Relaxed structures: TaMoCo6

In TaMoCo6, every Ta atom was replaced by Ti, Nb or W. Each began in the structure of TaMoCo6, and the atoms and the lattice relaxed within its symmetry.

TaMoCo6 (P4/mmm), relaxed in PBEsol (GPAW):
{"group": "P4/mmm", "cell": {"a": 5.054, "c": 3.567}, "sites": [["Co", "2f", 0, 0.5, 0], ["Co", "4k", 0.2448, 0.2448, 0.5], ["Mo", "1a", 0, 0, 0], ["Ta", "1c", 0.5, 0.5, 0]]}

TaMoCo6 (P4/mmm), relaxed in PBE (VASP):
{"group": "P4/mmm", "cell": {"a": 5.104, "c": 3.603}, "sites": [["Co", "2f", 0, 0.5, 0], ["Co", "4k", 0.2447, 0.2447, 0.5], ["Mo", "1a", 0, 0, 0], ["Ta", "1c", 0.5, 0.5, 0]]}

TiMoCo6 (P4/mmm), relaxed in PBE (VASP):
{"group": "P4/mmm", "cell": {"a": 5.05, "c": 3.584}, "sites": [["Co", "2f", 0, 0.5, 0], ["Co", "4k", 0.248, 0.248, 0.5], ["Mo", "1a", 0, 0, 0], ["Ti", "1c", 0.5, 0.5, 0]]}

WMoCo6 (P4/mmm), spin-polarized, relaxed in PBE (VASP) (doubtful):
{"group": "P4/mmm", "cell": {"a": 5.072, "c": 3.586}, "sites": [["Co", "2f", 0, 0.5, 0], ["Co", "4k", 0.2496, 0.2496, 0.5], ["Mo", "1a", 0, 0, 0], ["W", "1c", 0.5, 0.5, 0]]}
